Ba2IrO6 (Fm-3m)

The starting structure is a calculated one, made by putting other elements into a structure from the Materials Project or the Crystallography Open Database and relaxing it with the learned potential PET-OMat.

How was it computed?
We optimised the atoms and lattice with plane-wave r2SCAN in our DFT code, keeping the symmetry. We then ran the hybrid HSE06 (our DFT code) on the result. For comparison we relaxed it with PBEsol (our DFT code) and the machine-learned potential SevenNet-l3i5.

Computing times, on virtual CPUs of a shared AMD EPYC server
Method | k-points | One run
r2SCAN (our DFT code) | 7×7×7 | 25 s on 1 CPU
r2SCAN (VASP) | 7×7×7 | not given
PBEsol (our DFT code) | 7×7×7 | 22 s on 1 CPU
r2SCAN (our DFT code, second run) | 7×7×7 | 54 s on 1 CPU
v2-sregTM (VASP) | 7×7×7 | not given
HSE06 (our DFT code) | 7×7×7 | 50 s on 6 CPUs
SevenNet-l3i5 | n/a | under 1 s on 1 CPU
One run is the wall time to compute the 9-atom cell from scratch, at fixed geometry with those k-points, plus any analysis of its bands, orbitals and charges, which differs between methods.

HSE06 tends to make a metal's bands too wide and its moments too large, so a GGA is often nearer to measurement. The density of states is a broadened average over interpolated bands, and can be 20% or more from the value at the Fermi level itself.

Where are the atoms?
data_Ba2IrO6
_symmetry_space_group_name_H-M 'Fm-3m'
_symmetry_Int_Tables_number 225
_cell_length_a 8.171
_cell_length_b 8.171
_cell_length_c 8.171
_cell_angle_alpha 90
_cell_angle_beta 90
_cell_angle_gamma 90
loop_
_atom_site_label
_atom_site_fract_x
_atom_site_fract_y
_atom_site_fract_z
O1 0 0 0.2282
Ba1 0.25 0.25 0.25
Ir1 0 0 0

What is known of its stability?
At 0 K, PBEsol finds no imaginary vibration at the zone centre, though SevenNet-l3i5 finds it unstable, with imaginary vibration at the zone centre (down to 63i cm⁻¹).

What does the calculation predict?
Property | r2SCAN | HSE06 | PBEsol | SevenNet-l3i5
Formation energy (eV/atom) | −1.745 | n/a | −1.684 | −1.492
Volume per atom (Å³) | 15.15 | n/a | 14.65 | 16.02
Bulk modulus (GPa) | n/a | n/a | 65 | 48
Density of states at E_F (states/eV per atom) | 0.62 | 0.52 | 0.57 | n/a
Shear modulus (GPa) | n/a | n/a | 25 | 16
Debye temperature from elasticity (K) | n/a | n/a | 254 | 210
Highest phonon at Γ (cm⁻¹) | n/a | n/a | 736 | 671

It has no band gap in r2SCAN, and the states at the Fermi level are mainly O p and Ir d. It has none in HSE06 either.